Relaxed structures from a DFT study of ZnO (P63mc) with Y on 2.78% of the Zn sites (1.2×10²¹ cm⁻³); periodic array of neutral dopants, at the undoped r2SCAN lattice

They can include metastable forms, forms that only their symmetry keeps from distorting, and reference structures, such as a clean host or a free molecule. Many lattices were held, and may come from another functional.

A doped cell (36 O, 1 Y and 35 Zn atoms), relaxed in r2SCAN on the undoped crystal's lattice:
72
Lattice="9.7064 0 0 4.8532 8.406 0 0 0 10.4233" pbc="T T T"
Zn 6.435 1.924 0.019
Zn 9.744 1.926 0.02
Zn 4.887 4.606 0.02
Zn 11.292 4.608 0.018
Zn 6.542 7.473 0.017
Zn 9.638 7.474 0.02
O 3.234 1.869 1.954
O 6.483 1.858 1.986
O 9.694 1.858 1.986
O 4.851 4.685 1.987
O 8.089 4.671 1.96
O 11.327 4.685 1.985
O 6.455 7.468 1.984
O 9.719 7.468 1.986
O 12.941 7.471 2.065
Zn 1.626 0.939 2.6
Zn 4.844 0.94 2.6
Zn 3.235 3.727 2.6
Zn 6.478 3.739 2.601
Zn 9.7 3.74 2.601
Zn 8.087 6.532 2.601
Zn 8.088 0.961 2.694
Zn 4.877 6.524 2.695
Zn 11.298 6.524 2.694
O 1.626 0.938 4.569
O 4.847 0.939 4.569
O 3.236 3.728 4.569
O 6.477 3.737 4.569
O 9.705 3.739 4.569
O 8.089 6.534 4.569
O 8.091 0.92 4.653
O 4.843 6.544 4.653
O 11.337 6.545 4.653
Zn 3.236 1.868 5.215
Zn 6.45 1.876 5.198
Zn 9.73 1.879 5.197
Zn 4.853 4.644 5.197
Zn 11.329 4.647 5.198
Zn 8.09 4.67 5.2
Zn 6.491 7.486 5.198
Zn 9.688 7.487 5.197
Zn 12.943 7.472 5.314
O 3.236 1.867 7.193
O 6.447 1.876 7.171
O 9.733 1.878 7.17
O 4.85 4.641 7.17
O 11.329 4.643 7.171
O 8.089 4.669 7.175
O 6.494 7.488 7.171
O 9.687 7.489 7.17
O 12.944 7.471 7.356
Zn 8.09 1.017 7.737
Zn 4.928 6.494 7.737
Zn 11.253 6.496 7.737
Zn 1.624 0.937 7.815
Zn 4.848 0.937 7.816
Zn 3.236 3.728 7.815
Zn 6.477 3.737 7.799
Zn 9.703 3.738 7.798
Zn 8.09 6.532 7.798
O 8.09 1.099 9.74
O 5.002 6.45 9.739
O 11.18 6.454 9.739
O 1.605 0.925 9.8
O 4.866 0.926 9.801
O 6.484 3.74 9.772
O 9.695 3.741 9.772
O 3.236 3.751 9.8
O 8.091 6.523 9.771
Y 12.945 7.469 10.334
Zn 3.235 1.868 10.406
Zn 8.089 4.669 10.412
